Relaxed structures: WSbBi

In WSbBi, every Sb atom was replaced by P or As. Each began in the structure of WSbBi, and the atoms and the lattice relaxed within its symmetry.

WPBi (I4/mmm), relaxed in rev-vdW-DF2 (VASP):
{"group": "I4/mmm", "cell": {"a": 3.243, "c": 23.291}, "sites": [["Bi", "4e", 0, 0, 0.0744], ["P", "4e", 0, 0, 0.3302], ["W", "4e", 0, 0, 0.2104]]}

WAsBi (I4/mmm), relaxed in rev-vdW-DF2 (VASP):
{"group": "I4/mmm", "cell": {"a": 3.222, "c": 25.898}, "sites": [["As", "4e", 0, 0, 0.3344], ["Bi", "4e", 0, 0, 0.0609], ["W", "4e", 0, 0, 0.2203]]}

WAsBi (I4/mmm), held on the lattice of WSbBi, relaxed in r2SCAN+rVV10 (VASP):
{"group": "I4/mmm", "cell": {"a": 3.242, "c": 29.319}, "sites": [["As", "4e", 0, 0, 0.3236], ["Bi", "4e", 0, 0, 0.0524], ["W", "4e", 0, 0, 0.2249]]}

WAsBi (I4/mmm), held on the lattice of WSbBi, relaxed in rev-vdW-DF2 (VASP):
{"group": "I4/mmm", "cell": {"a": 3.255, "c": 28.94}, "sites": [["As", "4e", 0, 0, 0.3267], ["Bi", "4e", 0, 0, 0.0543], ["W", "4e", 0, 0, 0.2249]]}
